Relaxed structures: Hf4Zr10Ta2ON15

A second O atom was put on N sites at different distances from the first, in O-doped Hf2Zr5TaN8. All runs used one cell of 32 atoms, in which the atoms and the lattice relaxed.

Hf4Zr10Ta2ON15 (P1), relaxed in r2SCAN:
32
Lattice="-0.0007 -6.287 -0.0002 6.1189 -1.571 0.0298 1.2287 1.5723 9.7706" pbc="T T T"
N 6.114 -4.713 0.122
N 6.112 -1.573 0.121
Hf 4.06 -4.714 1.026
Hf 4.056 -1.573 1.02
N 2.406 -6.287 1.287
N 2.407 -3.143 1.289
Ta 0.815 -4.715 1.445
Ta 0.819 -1.571 1.451
N 4.917 -6.289 2.397
N 4.918 -3.14 2.4
Hf 2.884 -6.284 3.478
Hf 2.884 -3.144 3.48
N 1.254 -4.721 3.607
N 1.26 -1.563 3.612
Zr 5.729 -4.714 3.849
Zr 5.713 -1.571 3.81
N 3.672 -4.713 4.871
N 3.7 -1.572 4.877
Zr 1.657 -4.695 5.915
Zr 1.668 -1.59 5.914
N 6.12 -4.715 6.114
O 6.123 -1.57 6.109
Zr 4.467 -3.161 6.319
Zr 4.452 0.017 6.318
N 2.45 -3.145 7.343
N 2.425 0.003 7.339
Zr 6.513 -4.715 8.369
Zr 6.535 -1.571 8.414
N 4.899 -3.137 8.584
N 4.895 -0.006 8.58
Zr 3.26 -4.714 8.803
Zr 3.258 -1.573 8.8

Hf4Zr10Ta2ON15 (P1), relaxed in PBEsol:
32
Lattice="-0.0011 -6.2484 -0.0003 6.072 -1.5611 0.0241 1.2105 1.5627 9.7028" pbc="T T T"
N 6.07 -4.683 0.112
N 6.069 -1.563 0.111
Hf 4.026 -4.685 1.019
Hf 4.022 -1.562 1.013
N 2.381 -6.248 1.267
N 2.382 -3.124 1.268
Ta 0.805 -4.685 1.433
Ta 0.809 -1.562 1.438
N 4.879 -6.25 2.383
N 4.881 -3.121 2.385
Hf 2.858 -6.245 3.449
Hf 2.858 -3.123 3.449
N 1.237 -4.691 3.583
N 1.242 -1.555 3.587
Zr 5.681 -4.685 3.825
Zr 5.666 -1.561 3.789
N 3.641 -4.684 4.84
N 3.667 -1.562 4.846
Zr 1.638 -4.668 5.867
Zr 1.648 -1.579 5.867
N 6.068 -4.686 6.072
O 6.071 -1.56 6.069
Zr 4.431 -3.14 6.274
Zr 4.418 0.016 6.274
N 2.424 -3.126 7.287
N 2.4 0.003 7.283
Zr 6.459 -4.686 8.31
Zr 6.479 -1.561 8.353
N 4.854 -3.118 8.52
N 4.851 -0.005 8.516
Zr 3.227 -4.685 8.732
Zr 3.226 -1.563 8.728

Hf2Zr5TaON7 (P1), close pair, relaxed in r2SCAN:
32
Lattice="-0.0008 -6.2747 -0.0011 6.1339 -1.5679 0.0417 1.2509 1.5705 9.7709" pbc="T T T"
N 6.126 -4.7 0.131
N 6.126 -1.572 0.13
Hf 4.074 -4.704 1.039
Hf 4.07 -1.571 1.032
N 2.411 -6.272 1.288
N 2.41 -3.14 1.291
Ta 0.806 -4.708 1.436
Ta 0.82 -1.564 1.449
N 4.929 -6.282 2.412
N 4.931 -3.126 2.417
Hf 2.881 -6.253 3.453
Hf 2.871 -3.16 3.453
N 1.268 -4.713 3.595
N 1.292 -1.557 3.618
Zr 5.768 -1.568 3.814
Zr 5.742 -4.703 3.862
N 3.692 -4.703 4.881
O 3.722 -1.569 4.88
Zr 1.678 -4.687 5.91
Zr 1.648 -1.591 5.921
N 6.149 -4.704 6.133
O 6.127 -1.565 6.106
Zr 4.51 -3.17 6.357
Zr 4.499 0.038 6.357
N 2.475 -3.134 7.338
N 2.45 -0.002 7.335
Zr 6.556 -4.702 8.39
Zr 6.57 -1.568 8.426
N 4.929 -3.131 8.598
N 4.927 -0.003 8.591
Zr 3.284 -4.704 8.806
Zr 3.285 -1.567 8.804

Hf2Zr5TaON7 (P1), close pair, relaxed in PBEsol:
32
Lattice="-0.0009 -6.2375 -0.0011 6.0824 -1.5584 0.0345 1.2295 1.5613 9.7079" pbc="T T T"
N 6.079 -4.672 0.12
N 6.078 -1.562 0.119
Hf 4.037 -4.677 1.028
Hf 4.032 -1.56 1.025
N 2.385 -6.234 1.27
N 2.384 -3.121 1.272
Ta 0.798 -4.678 1.425
Ta 0.809 -1.557 1.437
N 4.888 -6.243 2.396
N 4.89 -3.11 2.4
Hf 2.854 -6.218 3.428
Hf 2.846 -3.138 3.427
N 1.249 -4.684 3.574
N 1.272 -1.55 3.596
Zr 5.69 -4.675 3.837
Zr 5.715 -1.559 3.793
N 3.656 -4.675 4.851
O 3.686 -1.56 4.853
Zr 1.655 -4.661 5.869
Zr 1.627 -1.579 5.879
N 6.091 -4.675 6.091
O 6.069 -1.557 6.066
Zr 4.466 -3.149 6.312
Zr 4.457 0.036 6.312
N 2.445 -3.115 7.287
N 2.42 -0.001 7.284
Zr 6.494 -4.675 8.333
Zr 6.507 -1.558 8.367
N 4.878 -3.113 8.534
N 4.877 -0.001 8.528
Zr 3.246 -4.676 8.74
Zr 3.248 -1.557 8.736

Hf2Zr5TaON7 (P1), middle pair, relaxed in r2SCAN:
32
Lattice="0.0006 -6.2722 0.0006 6.1395 -1.5686 0.0427 1.2525 1.567 9.7661" pbc="T T T"
N 6.123 -4.702 0.122
N 6.142 -1.574 0.124
Hf 4.075 -1.57 1.021
Hf 4.105 -4.705 1.068
N 2.43 -6.267 1.286
N 2.427 -3.143 1.283
Ta 0.831 -4.705 1.445
Ta 0.833 -1.567 1.453
N 4.947 -6.27 2.405
N 4.945 -3.139 2.406
Hf 2.898 -6.269 3.481
Hf 2.894 -3.139 3.473
N 1.268 -4.711 3.611
N 1.273 -1.559 3.614
Zr 5.738 -1.57 3.817
Zr 5.762 -4.704 3.863
N 3.691 -4.701 4.878
N 3.716 -1.571 4.878
Zr 1.665 -4.687 5.917
Zr 1.684 -1.585 5.917
N 6.146 -4.693 6.133
O 6.142 -1.578 6.127
Zr 4.472 -3.157 6.284
Zr 4.477 0.018 6.326
N 2.441 0.003 7.349
N 2.491 -3.142 7.357
Zr 6.582 -4.726 8.38
Zr 6.589 -1.549 8.423
O 4.93 -3.128 8.587
N 4.925 -0.014 8.581
Zr 3.273 -4.722 8.809
Zr 3.253 -1.554 8.805

Hf2Zr5TaON7 (P1), middle pair, relaxed in PBEsol:
32
Lattice="0 -6.2353 0.0005 6.0868 -1.5588 0.036 1.232 1.5581 9.7039" pbc="T T T"
N 6.072 -4.674 0.111
N 6.091 -1.564 0.114
Hf 4.037 -1.56 1.017
Hf 4.061 -4.677 1.06
N 2.4 -6.231 1.267
N 2.397 -3.123 1.264
Ta 0.819 -4.676 1.433
Ta 0.82 -1.559 1.44
N 4.904 -6.233 2.392
N 4.902 -3.119 2.392
Hf 2.866 -3.119 3.446
Hf 2.869 -6.233 3.454
N 1.249 -4.682 3.587
N 1.253 -1.551 3.59
Zr 5.706 -4.676 3.839
Zr 5.686 -1.559 3.797
N 3.656 -4.673 4.849
N 3.681 -1.561 4.85
Zr 1.644 -4.661 5.87
Zr 1.66 -1.575 5.872
N 6.089 -4.667 6.093
O 6.086 -1.566 6.088
Zr 4.433 -3.136 6.246
Zr 4.439 0.017 6.285
N 2.462 -3.123 7.305
N 2.413 0.004 7.297
Zr 6.519 -4.696 8.325
Zr 6.525 -1.541 8.365
O 4.881 -3.111 8.528
N 4.877 -0.011 8.522
Zr 3.237 -4.693 8.742
Zr 3.221 -1.545 8.737

Hf2Zr5TaON7 (P1), far pair, relaxed in r2SCAN:
32
Lattice="-0.0016 -6.2735 -0.0013 6.1352 -1.5668 0.0429 1.2534 1.5707 9.77" pbc="T T T"
N 6.128 -4.703 0.132
N 6.126 -1.566 0.131
Hf 4.074 -4.705 1.039
Hf 4.072 -1.568 1.032
N 2.409 -6.276 1.29
N 2.411 -3.133 1.29
Ta 0.816 -4.702 1.442
Ta 0.81 -1.57 1.44
N 4.93 -6.266 2.415
N 4.931 -3.14 2.416
Hf 2.87 -6.292 3.452
Hf 2.88 -3.118 3.454
N 1.286 -4.706 3.612
N 1.271 -1.562 3.6
Zr 5.728 -1.566 3.824
Zr 5.785 -4.703 3.852
O 3.694 -4.703 4.873
N 3.72 -1.568 4.887
Zr 1.638 -4.68 5.918
Zr 1.691 -1.584 5.909
N 6.131 -4.704 6.114
O 6.154 -1.564 6.13
Zr 4.516 -3.133 6.363
Zr 4.494 0 6.363
N 2.478 -3.143 7.333
N 2.456 0.009 7.337
Zr 6.553 -4.704 8.384
Zr 6.584 -1.561 8.429
N 4.934 -3.125 8.593
N 4.929 -0.006 8.593
Zr 3.288 -4.702 8.806
Zr 3.286 -1.569 8.805

Hf2Zr5TaON7 (P1), far pair, relaxed in PBEsol:
32
Lattice="-0.0017 -6.2363 -0.0013 6.0837 -1.5574 0.0358 1.2322 1.5614 9.7073" pbc="T T T"
N 6.08 -4.676 0.121
N 6.079 -1.557 0.121
Hf 4.036 -4.678 1.029
Hf 4.035 -1.558 1.023
N 2.383 -6.238 1.272
N 2.384 -3.115 1.271
Ta 0.806 -4.674 1.431
Ta 0.801 -1.56 1.429
N 4.889 -6.231 2.399
N 4.89 -3.12 2.399
Hf 2.845 -6.254 3.427
Hf 2.854 -3.1 3.427
N 1.267 -4.677 3.592
N 1.252 -1.554 3.579
Zr 5.729 -4.675 3.828
Zr 5.678 -1.557 3.803
O 3.658 -4.675 4.846
N 3.684 -1.559 4.856
Zr 1.619 -4.655 5.876
Zr 1.667 -1.574 5.868
N 6.073 -4.676 6.074
O 6.096 -1.553 6.09
Zr 4.472 -3.115 6.316
Zr 4.453 0 6.316
N 2.449 -3.124 7.282
N 2.426 0.008 7.286
Zr 6.492 -4.675 8.328
Zr 6.519 -1.553 8.372
N 4.883 -3.107 8.53
N 4.879 -0.005 8.529
Zr 3.251 -4.674 8.74
Zr 3.249 -1.559 8.738
